Relaxed structures: WMo2ReS8

Biaxial strain was applied to WMo2ReS8 in the (0001) plane. Positive strain is tensile. The atoms and the rest of the lattice relaxed, so that the only stress is the imposed one.

WMo2ReS8 (P3m1), -2% biaxial strain in the (0001) plane, spin-polarized, relaxed in PBE+D3(BJ) (GPAW):
{"group": "P3m1", "cell": {"a": 3.086, "c": 24.302}, "sites": [["Mo", "1a", 0, 0, 0.1246], ["Mo", "1c", "2/3", "1/3", 0.3746], ["Re", "1c", "2/3", "1/3", 0.8756], ["S", "1a", 0, 0, 0.3092], ["S", "1a", 0, 0, 0.4399], ["S", "1a", 0, 0, 0.8095], ["S", "1a", 0, 0, 0.942], ["S", "1c", "2/3", "1/3", 0.0591], ["S", "1c", "2/3", "1/3", 0.19], ["S", "1c", "2/3", "1/3", 0.5592], ["S", "1c", "2/3", "1/3", 0.6911], ["W", "1a", 0, 0, 0.6252]]}

WMo2ReS8 (P3m1), -1% biaxial strain in the (0001) plane, spin-polarized, relaxed in PBE+D3(BJ) (GPAW):
{"group": "P3m1", "cell": {"a": 3.117, "c": 24.154}, "sites": [["Mo", "1a", 0, 0, 0.124], ["Mo", "1c", "2/3", "1/3", 0.3745], ["Re", "1c", "2/3", "1/3", 0.8757], ["S", "1a", 0, 0, 0.3092], ["S", "1a", 0, 0, 0.4398], ["S", "1a", 0, 0, 0.8102], ["S", "1a", 0, 0, 0.9415], ["S", "1c", "2/3", "1/3", 0.0586], ["S", "1c", "2/3", "1/3", 0.1893], ["S", "1c", "2/3", "1/3", 0.5599], ["S", "1c", "2/3", "1/3", 0.6916], ["W", "1a", 0, 0, 0.6257]]}

WMo2ReS8 (P3m1), +1% biaxial strain in the (0001) plane, spin-polarized, relaxed in PBE+D3(BJ) (GPAW):
{"group": "P3m1", "cell": {"a": 3.18, "c": 23.906}, "sites": [["Mo", "1a", 0, 0, 0.1232], ["Mo", "1c", "2/3", "1/3", 0.3745], ["Re", "1c", "2/3", "1/3", 0.8756], ["S", "1a", 0, 0, 0.3094], ["S", "1a", 0, 0, 0.4396], ["S", "1a", 0, 0, 0.8118], ["S", "1a", 0, 0, 0.9397], ["S", "1c", "2/3", "1/3", 0.058], ["S", "1c", "2/3", "1/3", 0.1883], ["S", "1c", "2/3", "1/3", 0.561], ["S", "1c", "2/3", "1/3", 0.6921], ["W", "1a", 0, 0, 0.6266]]}

WMo2ReS8 (P3m1), +2% biaxial strain in the (0001) plane, spin-polarized, relaxed in PBE+D3(BJ) (GPAW):
{"group": "P3m1", "cell": {"a": 3.212, "c": 23.812}, "sites": [["Mo", "1a", 0, 0, 0.1231], ["Mo", "1c", "2/3", "1/3", 0.3746], ["Re", "1c", "2/3", "1/3", 0.8756], ["S", "1a", 0, 0, 0.3097], ["S", "1a", 0, 0, 0.4394], ["S", "1a", 0, 0, 0.8124], ["S", "1a", 0, 0, 0.9389], ["S", "1c", "2/3", "1/3", 0.0582], ["S", "1c", "2/3", "1/3", 0.188], ["S", "1c", "2/3", "1/3", 0.5614], ["S", "1c", "2/3", "1/3", 0.692], ["W", "1a", 0, 0, 0.6267]]}

WMo2ReS8 (P3m1), +2% biaxial strain in the (0001) plane, other dimensions held, spin-polarized, relaxed in PBE+D3(BJ) (GPAW):
{"group": "P3m1", "cell": {"a": 3.212, "c": 24.015}, "sites": [["Mo", "1a", 0, 0, 0.123], ["Mo", "1c", "2/3", "1/3", 0.3745], ["Re", "1c", "2/3", "1/3", 0.8756], ["S", "1a", 0, 0, 0.3102], ["S", "1a", 0, 0, 0.4389], ["S", "1a", 0, 0, 0.8129], ["S", "1a", 0, 0, 0.9385], ["S", "1c", "2/3", "1/3", 0.0586], ["S", "1c", "2/3", "1/3", 0.1874], ["S", "1c", "2/3", "1/3", 0.562], ["S", "1c", "2/3", "1/3", 0.6916], ["W", "1a", 0, 0, 0.6268]]}
